Relaxed structures: SnGe3

Films of SnGe3 with (010) faces were cut to different thicknesses. Hydrogen caps every broken bond. The in-plane lattice was held at the bulk's, and all atoms relaxed.

SnGe3 (Imm2), relaxed in r2SCAN+D3(BJ):
{"group": "Imm2", "cell": {"a": 4.145, "b": 13.671, "c": 7.18}, "sites": [["Ge", "4d", 0, 0.0935, 0.6604], ["Ge", "4d", 0, 0.168, 0.3451], ["Ge", "4d", 0, 0.3483, 0.3222], ["Sn", "4d", 0, 0.3995, 0.6723]]}

The (010) surface of SnGe3 (Imm2), 6.8 Å film, hydrogen-capped, relaxed in r2SCAN:
12
Lattice="4.1637 0 0 0 7.2136 0 0 0 20.5882" pbc="T T F"
H 2.082 5.977 6.429
H 0 2.439 6.786
Sn 2.082 6.002 8.151
Ge 0 2.418 8.327
Ge 2.082 1.267 9.05
Ge 0 4.743 9.08
Ge 2.082 1.136 11.508
Ge 0 4.874 11.539
Ge 2.082 6.025 12.261
Sn 0 2.395 12.437
H 2.082 6.046 13.802
H 0 2.371 14.159

The (010) surface of SnGe3 (Imm2), 6.8 Å film, hydrogen-capped, relaxed in PBEsol:
12
Lattice="4.1616 0 0 0 7.1994 0 0 0 20.5882" pbc="T T F"
H 2.081 5.958 6.432
H 0 2.442 6.777
Sn 2.081 5.99 8.161
Ge 0 2.414 8.331
Ge 2.081 1.265 9.046
Ge 0 4.733 9.089
Ge 2.081 1.133 11.5
Ge 0 4.865 11.542
Ge 2.081 6.014 12.257
Sn 0 2.39 12.427
H 2.081 6.041 13.811
H 0 2.358 14.157

The (010) surface of SnGe3 (Imm2), 6.8 Å film, hydrogen-capped, relaxed in r2SCAN+D3(BJ):
12
Lattice="4.1446 0 0 0 7.1806 0 0 0 20.5882" pbc="T T F"
H 2.072 5.95 6.429
H 0 2.428 6.787
Sn 2.072 5.975 8.15
Ge 0 2.407 8.327
Ge 2.072 1.261 9.052
Ge 0 4.721 9.084
Ge 2.072 1.131 11.504
Ge 0 4.852 11.536
Ge 2.072 5.997 12.261
Sn 0 2.384 12.438
H 2.072 6.018 13.802
H 0 2.36 14.159

The (010) surface of SnGe3 (Imm2), 13.7 Å film, hydrogen-capped, relaxed in r2SCAN+D3(BJ):
20
Lattice="4.1446 0 0 0 7.1806 0 0 0 27.4311" pbc="T T F"
H 2.072 5.837 6.423
H 0 2.53 6.819
Sn 2.072 5.951 8.141
Ge 0 2.433 8.358
Ge 2.072 1.238 9.01
Ge 0 4.752 9.147
Ge 2.072 1.088 11.463
Ge 0 4.889 11.61
Sn 0 2.373 12.339
Ge 2.072 6.013 12.449
Ge 2.072 6.013 14.982
Sn 0 2.373 15.092
Ge 0 4.889 15.821
Ge 2.072 1.088 15.969
Ge 0 4.752 18.284
Ge 2.072 1.238 18.421
Ge 0 2.433 19.073
Sn 2.072 5.951 19.29
H 0 2.53 20.612
H 2.072 5.837 21.009

The (010) surface of SnGe3 (Imm2), 20.5 Å film, hydrogen-capped, relaxed in r2SCAN:
28
Lattice="4.1637 0 0 0 7.2136 0 0 0 34.274" pbc="T T F"
H 2.082 5.849 6.403
H 0 2.551 6.795
Sn 2.082 5.973 8.122
Ge 0 2.444 8.335
Ge 2.082 1.242 8.977
Ge 0 4.772 9.129
Ge 2.082 1.09 11.437
Ge 0 4.914 11.603
Sn 0 2.379 12.311
Ge 2.082 6.046 12.448
Ge 2.082 6.05 15.005
Sn 0 2.376 15.071
Ge 0 4.89 15.812
Ge 2.082 1.124 15.991
Ge 0 4.73 18.283
Ge 2.082 1.283 18.462
Sn 2.082 5.983 19.203
Ge 0 2.443 19.269
Ge 0 2.439 21.826
Sn 2.082 5.986 21.963
Ge 2.082 1.308 22.671
Ge 0 4.697 22.837
Ge 2.082 1.166 25.145
Ge 0 4.849 25.297
Ge 2.082 6.051 25.939
Sn 0 2.366 26.152
H 2.082 6.158 27.479
H 0 2.242 27.871

The (010) surface of SnGe3 (Imm2), 20.5 Å film, hydrogen-capped, relaxed in PBEsol:
28
Lattice="4.1616 0 0 0 7.1994 0 0 0 34.274" pbc="T T F"
H 2.081 5.818 6.422
H 0 2.561 6.807
Sn 2.081 5.955 8.147
Ge 0 2.441 8.36
Ge 2.081 1.237 8.989
Ge 0 4.764 9.162
Ge 2.081 1.085 11.446
Ge 0 4.909 11.632
Sn 0 2.373 12.319
Ge 2.081 6.036 12.467
Ge 2.081 6.042 15.012
Sn 0 2.37 15.074
Ge 0 4.884 15.805
Ge 2.081 1.124 16.002
Ge 0 4.723 18.272
Ge 2.081 1.284 18.469
Sn 2.081 5.97 19.2
Ge 0 2.442 19.262
Ge 0 2.436 21.807
Sn 2.081 5.972 21.955
Ge 2.081 1.309 22.642
Ge 0 4.684 22.828
Ge 2.081 1.165 25.112
Ge 0 4.837 25.285
Ge 2.081 6.041 25.914
Sn 0 2.355 26.127
H 2.081 6.16 27.467
H 0 2.219 27.852

The (010) surface of SnGe3 (Imm2), 20.5 Å film, hydrogen-capped, relaxed in r2SCAN+D3(BJ):
28
Lattice="4.1446 0 0 0 7.1806 0 0 0 34.274" pbc="T T F"
H 2.072 5.813 6.431
H 0 2.547 6.823
Sn 2.072 5.944 8.148
Ge 0 2.435 8.362
Ge 2.072 1.236 9.004
Ge 0 4.752 9.164
Ge 2.072 1.084 11.456
Ge 0 4.893 11.629
Sn 0 2.367 12.33
Ge 2.072 6.019 12.47
Ge 2.072 6.023 15.014
Sn 0 2.365 15.079
Ge 0 4.868 15.814
Ge 2.072 1.118 15.999
Ge 0 4.708 18.275
Ge 2.072 1.278 18.46
Sn 2.072 5.955 19.195
Ge 0 2.433 19.26
Ge 0 2.429 21.804
Sn 2.072 5.958 21.944
Ge 2.072 1.303 22.645
Ge 0 4.674 22.818
Ge 2.072 1.162 25.11
Ge 0 4.826 25.27
Ge 2.072 6.025 25.912
Sn 0 2.354 26.126
H 2.072 6.137 27.451
H 0 2.223 27.843
